Computed properties of PbSi5C6 (P31m)

PbSi5C6 was modelled from SnSi5C6 (P31m; itself made from SiC by substitution) by replacing Sn by Pb.

VASP relaxed the cell in PBEsol, with PBE PAW potentials (C, Si, Pb_d), a 520 eV cutoff, Gaussian smearing of 0.02 eV. That geometry also served for G0W0@PBE (VASP). A copy was also relaxed with the machine-learned potential PET-OMat-S.

Computing times, on virtual CPUs of a shared server
Method | k-points | One run
PBEsol (VASP) | 5×5×5 | not given
r2SCAN (VASP) | 5×5×5 | not given
PBE0@PBE (GPAW) | 3×3×3 | 71 s on 2 CPUs
G0W0@PBE (VASP) | 3×3×2 | not given
PET-OMat-S | n/a | under 1 s on 1 CPU
One run is the wall time to compute the 12-atom cell from scratch, at fixed geometry with those k-points, plus any analysis of its bands, orbitals and charges, which differs between methods.

The G0W0@PBE k-mesh misses a band edge, which was reached by a step of 0.11 eV along the PBEsol bands. Spin-orbit coupling is left out of the properties listed below, though the crystal holds Pb. The formation energy's elemental references include diamond-cubic C.

The crystal is trigonal, P31m (No. 157), with a = 5.496 Å, c = 5.216 Å. Its sites are C 3c (0, 0.6189, 0.137), 2b (1/3, 2/3, 0.634), 1a (0, 0, 0.569); Si 3c (0, 0.6556, 0.498), 2b (1/3, 2/3, 0.004); Pb 1a (0, 0, 0.998).

Property | Method and value
Band gap (eV) | PBEsol gives 2.03, G0W0@PBE gives 2.73
Formation energy (eV/atom) | PBEsol gives 0.066, PET-OMat-S gives 0.079
Volume per atom (Å³) | PBEsol gives 11.37, PET-OMat-S gives 11.57
Mean static permittivity | PBEsol gives 12.5
Bulk modulus (GPa) | PBEsol gives 198, PET-OMat-S gives 183
Harmonic-mean hole mass (m_e) | PBEsol gives 0.65

In PBEsol the gap is indirect; the valence edge is mainly C p. The tight-binding model GFN1-xTB disagrees on the harmonic-mean hole mass, giving 1.02 m_e. The hybrid PBE0@PBE in the program GPAW disagrees on the band gap, giving 3.74 eV.

At 0 K, PBEsol finds no imaginary vibration at the zone centre. In PBEsol it is unstable against its elements.